Relaxed structures: CaLa2Te3

Films of CaLa2Te3 with (10-10) faces were cut to different thicknesses. Each has the bulk's composition, and bare surfaces. Indices refer to the conventional cell of the ordered crystal (P-3m1). On the cubic axes of the simpler crystal in which Ca and La aren't told apart, (10-10) is of the type {211}. The in-plane lattice was held at the bulk's, and all atoms relaxed.

The (10-10) surface of CaLa2Te3 (P-3m1), 3.9 Å film, relaxed in r2SCAN:
6
Lattice="4.5611 0 0 0 11.2292 0 0 0 15.5904" pbc="T T F"
Te 0 1.203 6.019
La 0 7.843 7.552
Ca 2.281 0 7.795
Te 2.281 5.615 7.795
La 0 3.386 8.039
Te 0 10.026 9.571

The (10-10) surface of CaLa2Te3 (P-3m1), 3.9 Å film, relaxed in PBEsol:
6
Lattice="4.4868 0 0 0 11.0577 0 0 0 15.5904" pbc="T T F"
Te 0 1.167 6.009
La 0 7.74 7.556
Ca 2.243 0 7.795
Te 2.243 5.529 7.795
La 0 3.318 8.035
Te 0 9.891 9.582

The (10-10) surface of CaLa2Te3 (P-3m1), 3.9 Å film, relaxed in r2SCAN+SOC:
6
Lattice="4.5601 0 0 0 11.2313 0 0 0 15.5904" pbc="T T F"
Te 0 1.2 6.017
La 0 7.845 7.557
Ca 2.28 0 7.795
Te 2.28 5.616 7.795
La 0 3.386 8.034
Te 0 10.031 9.574

The (10-10) surface of CaLa2Te3 (P-3m1), 7.8 Å film, relaxed in r2SCAN:
12
Lattice="4.5611 0 0 0 11.2292 0 0 0 19.4761" pbc="T T F"
Te 0 1.69 6.469
La 0 7.628 6.653
Ca 2.281 0.097 7.682
Te 2.281 5.714 7.719
La 0 3.692 8.846
Te 0 9.432 9.136
Te 2.281 1.798 10.34
La 2.281 7.537 10.63
Te 0 5.515 11.758
Ca 0 11.132 11.794
La 2.281 3.601 12.823
Te 2.281 9.54 13.007

The (10-10) surface of CaLa2Te3 (P-3m1), 7.8 Å film, relaxed in PBEsol:
12
Lattice="4.4868 0 0 0 11.0577 0 0 0 19.4761" pbc="T T F"
Te 0 1.879 6.625
La 0 7.144 6.75
Te 2.243 5.317 7.673
Ca 2.243 0.338 7.822
Te 0 9.321 8.874
La 0 3.682 9.185
La 2.243 7.376 10.292
Te 2.243 1.737 10.603
Ca 0 10.72 11.654
Te 0 5.741 11.803
La 2.243 3.914 12.726
Te 2.243 9.179 12.851

The (10-10) surface of CaLa2Te3 (P-3m1), 7.8 Å film, relaxed in r2SCAN+SOC:
12
Lattice="4.5601 0 0 0 11.2313 0 0 0 19.4761" pbc="T T F"
Te 0 1.691 6.468
La 0 7.632 6.657
Ca 2.28 0.094 7.678
Te 2.28 5.716 7.72
La 0 3.693 8.844
Te 0 9.435 9.139
Te 2.28 1.796 10.337
La 2.28 7.539 10.632
Te 0 5.516 11.756
Ca 0 11.137 11.798
La 2.28 3.6 12.819
Te 2.28 9.54 13.008

The (10-10) surface of CaLa2Te3 (P-3m1), 11.7 Å film, relaxed in r2SCAN:
18
Lattice="4.5611 0 0 0 11.2292 0 0 0 23.3618" pbc="T T F"
Te 0 1.69 6.523
La 0 7.5 6.717
Te 2.281 5.506 7.502
Ca 2.281 0.186 7.806
La 0 3.709 8.917
Te 0 9.465 9.11
La 2.281 7.394 10.226
Te 2.281 1.872 10.477
Ca 0 0 11.681
Te 0 5.615 11.681
Te 2.281 9.357 12.885
La 2.281 3.835 13.136
Te 0 1.764 14.252
La 0 7.52 14.445
Ca 2.281 11.043 15.556
Te 2.281 5.723 15.86
La 0 3.729 16.645
Te 0 9.539 16.838

The (10-10) surface of CaLa2Te3 (P-3m1), 11.7 Å film, relaxed in PBEsol:
18
Lattice="4.4868 0 0 0 11.0577 0 0 0 23.3618" pbc="T T F"
Te 0 1.692 6.596
La 0 7.328 6.814
Te 2.243 5.362 7.542
Ca 2.243 0.22 7.902
La 0 3.657 9.008
Te 0 9.326 9.124
La 2.243 7.269 10.214
Te 2.243 1.857 10.534
Ca 0 0 11.681
Te 0 5.529 11.681
Te 2.243 9.2 12.828
La 2.243 3.789 13.148
Te 0 1.732 14.238
La 0 7.401 14.354
Ca 2.243 10.838 15.46
Te 2.243 5.696 15.82
La 0 3.73 16.548
Te 0 9.366 16.766

The (10-10) surface of CaLa2Te3 (P-3m1), 11.7 Å film, relaxed in r2SCAN+SOC:
18
Lattice="4.5601 0 0 0 11.2313 0 0 0 23.3618" pbc="T T F"
Te 0 1.693 6.523
La 0 7.5 6.72
Te 2.28 5.503 7.502
Ca 2.28 0.187 7.804
La 0 3.709 8.919
Te 0 9.468 9.11
La 2.28 7.395 10.225
Te 2.28 1.872 10.478
Ca 0 0 11.681
Te 0 5.616 11.681
Te 2.28 9.359 12.884
La 2.28 3.836 13.136
Te 0 1.764 14.252
La 0 7.522 14.443
Ca 2.28 11.045 15.557
Te 2.28 5.728 15.86
La 0 3.732 16.642
Te 0 9.538 16.838

The (10-10) surface of CaLa2Te3 (P-3m1), 15.5 Å film, relaxed in r2SCAN:
24
Lattice="4.5611 0 0 0 11.2292 0 0 0 27.2475" pbc="T T F"
Te 0 1.563 6.468
La 0 7.57 6.759
Te 2.281 5.525 7.46
Ca 2.281 0.107 7.818
La 0 3.667 8.776
Te 0 9.477 9.19
La 2.281 7.387 10.235
Te 2.281 1.881 10.443
Te 0 5.509 11.532
Ca 0 0.047 11.721
Te 2.281 9.394 12.918
La 2.281 3.844 13.092
La 0 7.385 14.155
Te 0 1.835 14.33
Ca 2.281 11.182 15.526
Te 2.281 5.72 15.716
Te 0 9.348 16.805
La 0 3.842 17.012
Te 2.281 1.752 18.057
La 2.281 7.562 18.472
Ca 0 11.122 19.429
Te 0 5.704 19.787
La 2.281 3.659 20.489
Te 2.281 9.666 20.779

The (10-10) surface of CaLa2Te3 (P-3m1), 15.5 Å film, relaxed in PBEsol:
24
Lattice="4.4868 0 0 0 11.0577 0 0 0 27.2475" pbc="T T F"
Te 0 1.546 6.562
La 0 7.43 6.885
Te 2.243 5.414 7.547
Ca 2.243 0.119 7.931
La 0 3.609 8.883
Te 0 9.336 9.261
La 2.243 7.264 10.284
Te 2.243 1.857 10.506
Te 0 5.415 11.568
Ca 0 0.055 11.765
Te 2.243 9.244 12.907
La 2.243 3.775 13.112
La 0 7.283 14.135
Te 0 1.814 14.34
Ca 2.243 11.002 15.483
Te 2.243 5.643 15.68
Te 0 9.2 16.742
La 0 3.794 16.964
Te 2.243 1.721 17.986
La 2.243 7.449 18.364
Ca 0 10.939 19.317
Te 0 5.644 19.701
La 2.243 3.628 20.362
Te 2.243 9.512 20.685

The (10-10) surface of CaLa2Te3 (P-3m1), 15.5 Å film, relaxed in r2SCAN+SOC:
24
Lattice="4.5601 0 0 0 11.2313 0 0 0 27.2475" pbc="T T F"
Te 0 1.569 6.468
La 0 7.572 6.759
Te 2.28 5.526 7.461
Ca 2.28 0.108 7.813
La 0 3.668 8.779
Te 0 9.48 9.19
La 2.28 7.389 10.236
Te 2.28 1.88 10.442
Te 0 5.511 11.534
Ca 0 0.047 11.721
Te 2.28 9.396 12.918
La 2.28 3.844 13.09
La 0 7.387 14.157
Te 0 1.835 14.329
Ca 2.28 11.184 15.526
Te 2.28 5.72 15.714
Te 0 9.351 16.806
La 0 3.842 17.011
Te 2.28 1.751 18.058
La 2.28 7.563 18.468
Ca 0 11.124 19.434
Te 0 5.705 19.786
La 2.28 3.66 20.489
Te 2.28 9.662 20.78
